Relaxed structures: Cs2KAgF6

In Cs2KAgF6, one K atom in 4 was replaced by Rb or Ba. All runs used one cell of 40 atoms, in which the atoms and the lattice relaxed.

Rb substituting for K in Cs2KAgF6 (Fm-3m), 1 in 4, relaxed in PBEsol (VASP):
{"group": "Pm-3m", "cell": {"a": 9.207}, "sites": [["Ag", "1a", 0, 0, 0], ["Ag", "3c", 0, 0.5, 0.5], ["Cs", "8g", 0.2457, 0.2457, 0.2457], ["F", "6e", 0, 0, 0.2274], ["F", "6f", 0.2197, 0.5, 0.5], ["F", "12h", 0, 0.2713, 0.5], ["K", "3d", 0, 0, 0.5], ["Rb", "1b", 0.5, 0.5, 0.5]]}

Ba substituting for K in Cs2KAgF6 (Fm-3m), 1 in 4, relaxed in PBEsol (VASP):
{"group": "Pm-3m", "cell": {"a": 9.243}, "sites": [["Ag", "1a", 0, 0, 0], ["Ag", "3c", 0, 0.5, 0.5], ["Ba", "1b", 0.5, 0.5, 0.5], ["Cs", "8g", 0.2451, 0.2451, 0.2451], ["F", "6e", 0, 0, 0.2295], ["F", "6f", 0.237, 0.5, 0.5], ["F", "12h", 0, 0.2766, 0.5], ["K", "3d", 0, 0, 0.5]]}
